Relaxed structures: In4Ga3Sb7

One point defect at a time was put into In4Ga3Sb7: Ga vacancy; Sb vacancy (site 1 of 3); Sb interstitial. The perfect cell has 28 atoms. Its lattice was held, and the atoms relaxed.

In4Ga3Sb7 (R3), relaxed in r2SCAN:
{"group": "R3", "cell": {"a": 11.915, "c": 11.039}, "sites": [["Ga", "9b", 0.044, 0.8091, 0.5244], ["In", "3a", 0, 0, 0.8456], ["In", "9b", 0.1425, 0.4268, 0.8606], ["Sb", "3a", 0, 0, 0.1009], ["Sb", "9b", 0.0382, 0.7957, 0.7659], ["Sb", "9b", 0.1482, 0.4383, 0.1169]]}

In4Ga3Sb7 (R3), relaxed in PBEsol:
{"group": "R3", "cell": {"a": 11.864, "c": 10.983}, "sites": [["Ga", "9b", 0.0443, 0.8091, 0.5242], ["In", "3a", 0, 0, 0.8457], ["In", "9b", 0.1424, 0.4266, 0.8607], ["Sb", "3a", 0, 0, 0.1011], ["Sb", "9b", 0.0383, 0.7959, 0.7659], ["Sb", "9b", 0.1482, 0.438, 0.1169]]}

In4Ga3Sb7 (R3), relaxed in r2SCAN+D3(BJ):
{"group": "R3", "cell": {"a": 11.853, "c": 10.978}, "sites": [["Ga", "9b", 0.0441, 0.8091, 0.5244], ["In", "3a", 0, 0, 0.8453], ["In", "9b", 0.1425, 0.4267, 0.8607], ["Sb", "3a", 0, 0, 0.1007], ["Sb", "9b", 0.0382, 0.7955, 0.7658], ["Sb", "9b", 0.1482, 0.4383, 0.117]]}

A neutral Ga vacancy in In4Ga3Sb7 (R3), 28-atom cell, relaxed in r2SCAN:
27
Lattice="0 6.8792 7.3591 5.9576 3.4396 -7.3591 -5.9576 3.4396 -7.3591" pbc="T T T"
In -0.092 6.905 -13.012
Ga 0.849 4.498 -9.485
Ga 1.596 8.861 -9.438
Sb -1.646 5.3 -8.753
Sb -0.989 8.998 -8.676
Sb 2.494 6.446 -8.634
In -1.736 4.949 -5.895
In -0.84 9.356 -5.858
In 2.581 6.27 -5.773
Sb -0.84 2.382 -4.993
Sb 4.325 8.385 -4.966
Sb -3.499 9.876 -4.975
Sb -4.303 5.54 -4.771
Sb 0.002 6.879 -4.777
Sb 0.985 11.28 -4.795
Sb 3.274 3.771 -4.544
In -0.777 2.527 -2.139
In 4.233 8.237 -2.125
In -3.329 9.934 -2.127
In 0.02 6.761 -1.938
Sb 1.222 4.314 -1.123
Sb -2.668 7.311 -1.104
Sb 1.639 8.982 -1.116
Ga 0.864 4.448 1.537
Ga -2.535 7.335 1.567
Ga 1.707 8.884 1.566
Sb -0.001 6.855 6.227

A neutral Ga vacancy in In4Ga3Sb7 (R3), 28-atom cell, relaxed in PBEsol:
27
Lattice="0 6.8497 7.322 5.932 3.4248 -7.322 -5.932 3.4248 -7.322" pbc="T T T"
In -0.115 6.885 -12.935
Ga 0.826 4.483 -9.44
Ga 1.568 8.819 -9.379
Sb -1.665 5.352 -8.733
Sb -1.05 8.897 -8.67
Sb 2.49 6.413 -8.587
In -1.733 4.932 -5.881
In -0.844 9.316 -5.86
In 2.572 6.236 -5.735
Sb -0.836 2.381 -4.97
Sb 4.315 8.345 -4.947
Sb -3.482 9.838 -4.948
Sb 0.001 6.853 -4.752
Sb 0.969 11.232 -4.781
Sb -4.285 5.513 -4.745
Sb 3.258 3.768 -4.425
In -0.756 2.525 -2.13
In 4.212 8.186 -2.115
In -3.302 9.901 -2.105
In 0.037 6.71 -1.919
Sb 1.308 4.271 -1.149
Sb -2.651 7.274 -1.104
Sb 1.632 8.945 -1.1
Ga 0.872 4.424 1.51
Ga -2.526 7.305 1.557
Ga 1.716 8.864 1.581
Sb -0.003 6.819 6.198

A neutral Ga vacancy in In4Ga3Sb7 (R3), 28-atom cell, relaxed in r2SCAN+D3(BJ):
27
Lattice="0 6.8431 7.3185 5.9263 3.4216 -7.3185 -5.9263 3.4216 -7.3185" pbc="T T T"
In -0.1 6.872 -12.937
Ga 0.839 4.477 -9.434
Ga 1.581 8.813 -9.38
Sb -1.645 5.305 -8.717
Sb 2.484 6.41 -8.584
Sb -1.006 8.927 -8.641
In -1.73 4.928 -5.869
In -0.838 9.307 -5.835
In 2.569 6.231 -5.735
Sb -0.839 2.373 -4.972
Sb 4.306 8.34 -4.943
Sb -3.481 9.825 -4.947
Sb 0.977 11.221 -4.772
Sb -4.281 5.51 -4.742
Sb 0.002 6.843 -4.747
Sb 3.256 3.749 -4.486
In -0.767 2.519 -2.131
In 4.21 8.188 -2.114
In -3.304 9.888 -2.112
In 0.026 6.715 -1.919
Sb 1.252 4.28 -1.126
Sb -2.654 7.272 -1.099
Sb 1.629 8.938 -1.107
Ga 0.863 4.422 1.523
Ga -2.523 7.296 1.558
Ga 1.7 8.842 1.564
Sb -0.001 6.817 6.192

A neutral Sb vacancy (site 1 of 3) in In4Ga3Sb7 (R3), 28-atom cell, spin-polarized, relaxed in r2SCAN:
27
Lattice="0 6.8792 7.3591 5.9576 3.4396 -7.3591 -5.9576 3.4396 -7.3591" pbc="T T T"
In 0.13 6.922 -12.987
Ga 1.482 8.909 -9.095
Sb -1.615 4.928 -8.556
Sb 2.43 6.415 -8.604
In -0.659 9.585 -6.792
In 2.53 6.408 -5.755
In -1.749 4.99 -5.667
Sb -3.268 9.846 -5.116
Sb -0.083 7.164 -5.012
Sb -0.817 2.4 -4.914
Sb 3.324 3.819 -4.86
Sb 0.95 11.206 -4.864
Sb 4.375 8.366 -4.763
Sb -4.337 5.613 -4.521
Ga 3.046 3.497 -2.274
In -0.019 6.98 -2.154
In -3.336 9.757 -2.22
Ga 0.868 11.32 -2.164
In -0.878 2.453 -2.105
In 4.33 8.086 -1.815
Sb 0.904 4.446 -1.072
Sb 1.685 8.988 -1.098
Sb -2.599 7.26 -0.989
Ga 1.65 8.777 1.566
Ga 0.903 4.497 1.663
Ga -2.491 7.34 1.707
Sb 0.048 6.848 6.248

A neutral Sb vacancy (site 1 of 3) in In4Ga3Sb7 (R3), 28-atom cell, spin-polarized, relaxed in PBEsol:
27
Lattice="0 6.8497 7.322 5.932 3.4248 -7.322 -5.932 3.4248 -7.322" pbc="T T T"
In 0.14 6.888 -12.923
Ga 1.444 8.876 -9.03
Sb 2.414 6.391 -8.565
Sb -1.61 4.905 -8.496
In -0.649 9.551 -6.814
In 2.506 6.383 -5.726
In -1.737 4.976 -5.619
Sb -3.217 9.793 -5.098
Sb -0.097 7.169 -4.994
Sb -0.809 2.392 -4.885
Sb 3.318 3.806 -4.847
Sb 0.928 11.138 -4.847
Sb 4.357 8.326 -4.742
Sb -4.32 5.587 -4.478
Ga 3.043 3.496 -2.26
In -3.312 9.716 -2.212
Ga 0.856 11.265 -2.153
In -0.871 2.442 -2.089
In -0.025 6.951 -2.147
In 4.307 8.04 -1.818
Sb 0.895 4.434 -1.062
Sb 1.678 8.944 -1.09
Sb -2.595 7.225 -0.978
Ga 1.654 8.728 1.567
Ga 0.909 4.478 1.66
Ga -2.485 7.31 1.708
Sb 0.049 6.807 6.21

A neutral Sb vacancy (site 1 of 3) in In4Ga3Sb7 (R3), 28-atom cell, spin-polarized, relaxed in r2SCAN+D3(BJ):
27
Lattice="0 6.8431 7.3185 5.9263 3.4216 -7.3185 -5.9263 3.4216 -7.3185" pbc="T T T"
In 0.134 6.885 -12.921
Ga 1.451 8.864 -9.027
Sb 2.413 6.383 -8.563
Sb -1.607 4.907 -8.499
In -0.647 9.521 -6.791
In 2.515 6.374 -5.726
In -1.745 4.965 -5.622
Sb -3.231 9.793 -5.097
Sb -0.087 7.136 -4.988
Sb -0.81 2.387 -4.887
Sb 3.312 3.803 -4.831
Sb 0.932 11.136 -4.845
Sb 4.352 8.322 -4.735
Sb -4.322 5.586 -4.48
Ga 3.046 3.5 -2.251
In -3.314 9.708 -2.213
Ga 0.858 11.259 -2.157
In -0.87 2.442 -2.091
In -0.021 6.948 -2.142
In 4.306 8.017 -1.807
Sb 0.903 4.429 -1.061
Sb 1.681 8.944 -1.093
Sb -2.592 7.22 -0.981
Ga 1.647 8.731 1.559
Ga 0.902 4.477 1.658
Ga -2.482 7.302 1.703
Sb 0.044 6.803 6.205

A neutral Sb interstitial in In4Ga3Sb7 (R3), 28-atom cell, relaxed in r2SCAN:
29
Lattice="0 6.8792 7.3591 5.9576 3.4396 -7.3591 -5.9576 3.4396 -7.3591" pbc="T T T"
In -0.091 6.902 -13.104
Ga 0.837 4.468 -9.555
Ga -2.455 7.251 -9.555
Ga 1.595 8.84 -9.541
Sb 2.433 6.432 -8.813
Sb -1.596 4.916 -8.673
Sb -0.873 9.222 -8.715
In 2.511 6.376 -6.018
In -1.846 4.832 -5.86
In -0.945 9.419 -5.906
Sb -0.095 6.881 -5.059
Sb 4.238 8.438 -5.104
Sb 3.24 3.884 -4.848
Sb -4.371 5.522 -4.834
Sb 0.838 11.289 -4.83
Sb 1.49 6.678 -2.728
In -0.919 2.464 -2.297
In 4.427 8.384 -2.27
In -3.364 9.802 -2.193
Sb -2.715 7.239 -1.261
Sb 1.061 4.158 -1.163
Sb 1.912 9.158 -1.132
In -0.098 6.892 -0.106
Ga -2.784 7.351 1.421
Ga 0.809 4.443 1.54
Ga 1.618 8.856 1.57
Sb 2.397 6.426 2.345
Sb -0.94 9.17 2.263
Sb 0.063 6.969 6.174

A neutral Sb interstitial in In4Ga3Sb7 (R3), 28-atom cell, relaxed in PBEsol:
29
Lattice="0 6.8497 7.322 5.932 3.4248 -7.322 -5.932 3.4248 -7.322" pbc="T T T"
In -0.117 6.87 -13.027
Ga -2.447 7.215 -9.498
Ga 1.575 8.808 -9.489
Sb 2.401 6.396 -8.782
Sb -0.888 9.203 -8.674
Sb -1.585 4.888 -8.628
In 2.446 6.378 -6.001
In -0.957 9.369 -5.874
In -1.826 4.804 -5.827
Sb 4.2 8.407 -5.083
Sb -0.123 6.856 -4.954
Sb 3.207 3.91 -4.815
Sb -4.35 5.471 -4.809
Sb 0.828 11.236 -4.829
Sb 1.608 6.62 -2.726
In -0.927 2.483 -2.302
In 4.435 8.395 -2.257
In -3.351 9.749 -2.172
Ga 0.83 11.266 -2.202
Sb -2.637 7.184 -1.324
Sb 1.048 4.154 -1.15
Sb 1.902 9.086 -1.125
In -0.061 6.851 -0.053
Ga -2.785 7.318 1.35
Ga 0.796 4.393 1.555
Ga 1.623 8.838 1.583
Sb -0.944 9.11 2.234
Sb 2.372 6.397 2.338
Sb 0.076 6.985 6.156

A neutral Sb interstitial in In4Ga3Sb7 (R3), 28-atom cell, relaxed in r2SCAN+D3(BJ):
29
Lattice="0 6.8431 7.3185 5.9263 3.4216 -7.3185 -5.9263 3.4216 -7.3185" pbc="T T T"
In -0.103 6.863 -13.031
Ga -2.436 7.206 -9.502
Ga 1.584 8.796 -9.492
Sb 2.423 6.404 -8.767
Sb -0.87 9.173 -8.664
Sb -1.571 4.891 -8.619
In 2.475 6.345 -5.985
In -0.948 9.37 -5.871
In -1.846 4.805 -5.822
Sb 4.204 8.393 -5.079
Sb -0.114 6.846 -5.005
Sb 3.211 3.868 -4.819
Sb -4.361 5.495 -4.811
Sb 0.831 11.229 -4.806
Sb 1.494 6.643 -2.7
In -0.913 2.45 -2.289
In 4.422 8.344 -2.262
In -3.328 9.751 -2.18
Ga 0.845 11.285 -2.185
Sb -2.687 7.194 -1.273
Sb 1.061 4.12 -1.154
Sb 1.925 9.123 -1.118
In -0.087 6.856 -0.109
Ga -2.776 7.31 1.396
Ga 0.794 4.421 1.527
Ga 1.605 8.812 1.561
Sb -0.943 9.117 2.244
Sb 2.376 6.394 2.335
Sb 0.078 6.936 6.141
